Crystal record: Si11GeN16 (P1)

This crystal was built from Si3N4 (P31c) by replacing 8.33% of the Si by Ge in an ordered pattern.

Method
The geometry is from r2SCAN (VASP, 520 eV cutoff). Single-point runs followed with the hybrid HSE06@PBE (GPAW).

Computing times, on virtual CPUs of a shared server
Method | k-points | One run
r2SCAN (VASP) | 3×3×4 | not given
r2SCAN (GPAW) | 3×3×4 | 37 min on 8 CPUs
GLLB-SC (GPAW) | 3×3×4 | 13 min on 2 CPUs
HSE06@PBE (GPAW) | 2×2×2 | 3.3 min on 8 CPUs
One run is the wall time to compute the 28-atom cell from scratch, at fixed geometry with those k-points, plus any analysis of its bands, orbitals and charges, which differs between methods.

Structure
The crystal is triclinic (P1). Its primitive cell in POSCAR format:
Si11GeN16
1.0
3.8768 0.01 6.7451
3.9058 -0.0106 -6.7431
0.032 5.646 0.0086
N Ge Si
16 1 11
Direct
0.3448 0.3899 0.4703
0.0449 0.6593 0.4801
0.3917 0.3436 0.9715
0.6108 0.9559 0.4688
0.9999 0.9996 0.9874
0.9964 0.3155 0.7352
0 0.9997 0.4914
0.6652 0.3327 0.6377
0.6844 0.6857 0.2363
0.6562 0.0482 0.9679
0.9457 0.6098 0.9592
0.3457 0.6706 0.136
0.0016 0.3081 0.2363
0.3191 0.0051 0.7359
0.6812 0.6821 0.7344
0.3127 0.9929 0.2349
0.0819 0.5713 0.1934
0.4903 0.9202 0.1968
0.9137 0.1657 0.9871
0.5697 0.0827 0.6958
0.0864 0.2519 0.49
0.1674 0.915 0.4923
0.4341 0.5118 0.1979
0.7465 0.8332 0.4881
0.9146 0.4853 0.6954
0.5119 0.4305 0.6972
0.8299 0.7482 0.9849
0.2533 0.0855 0.99

Properties
Property | Method and value
Band gap (eV) | r2SCAN gives 5.01, HSE06@PBE gives 5.94
Formation energy (eV/atom) | r2SCAN gives −1.232
Volume per atom (Å³) | r2SCAN gives 10.58
Harmonic-mean electron mass (m_e) | r2SCAN gives 0.605

In r2SCAN the gap is indirect; the valence edge is mainly N p. In GPAW, r2SCAN gives a formation energy of −1.129 eV/atom. The tight-binding model GFN1-xTB disagrees on the volume per atom, giving 11.53 Å³.

Stability
At 0 K, the machine-learned potential SevenNet-l3i5+D3(BJ) finds no imaginary vibration in a supercell of 56 atoms.